Orthorhombic LaSbO4 from first principles

This crystal was modelled from LaTaO4 (Cmc21) by replacing Ta by Sb.

We optimised the atoms and lattice with plane-wave PBEsol, keeping the symmetry. We then ran the hybrid HSE06 on the result. For comparison we relaxed it with the machine-learned potential SevenNet-0 and r2SCAN.

Computing times, on virtual CPUs of a shared Intel Xeon (Granite Rapids) server
Method | k-points | One run
PBEsol | 7×7×5 | 2.5 min on 1 CPU
r2SCAN | 7×7×5 | 90 s on 1 CPU
HSE06 | 4×4×3 | 4 min on 2 CPUs
SevenNet-0 | n/a | under 1 s on 1 CPU
One run is the wall time to compute the 12-atom cell from scratch, at fixed geometry with those k-points, plus any analysis of its bands, orbitals and charges, which differs between methods.

A machine-learned potential finds that this structure, once disturbed, distorts and gains at least 7 meV per atom.

data_LaSbO4
_symmetry_space_group_name_H-M 'Cmc21'
_symmetry_Int_Tables_number 36
_cell_length_a 3.97
_cell_length_b 14.674
_cell_length_c 5.585
_cell_angle_alpha 90
_cell_angle_beta 90
_cell_angle_gamma 90
loop_
_atom_site_label
_atom_site_fract_x
_atom_site_fract_y
_atom_site_fract_z
O1 0 0.0873 0.7509
O2 0 0.5343 0.0621
O3 0 0.3031 0.4207
O4 0 0.666 0.4423
La1 0 0.1699 0.172
Sb1 0 0.4148 0.2186

Sb has 6 O at 1.95 to 2.06 Å.

Property | Method and value
Band gap (eV) | PBEsol gives 2.31, HSE06 gives 3.97, r2SCAN gives 3.00
Formation energy (eV/atom) | PBEsol gives −2.392, SevenNet-0 gives −2.394, r2SCAN gives −2.568
Volume per atom (Å³) | PBEsol gives 13.56, SevenNet-0 gives 14.06, r2SCAN gives 13.63
Bulk modulus (GPa) | SevenNet-0 gives 125
Harmonic-mean electron mass (m_e) | PBEsol gives 0.530, r2SCAN gives 0.555

In PBEsol the gap is indirect; the valence edge is mainly O p; the conduction edge is mainly O p and Sb s.

At 0 K, SevenNet-0 finds no imaginary vibration in a supercell of 24 atoms.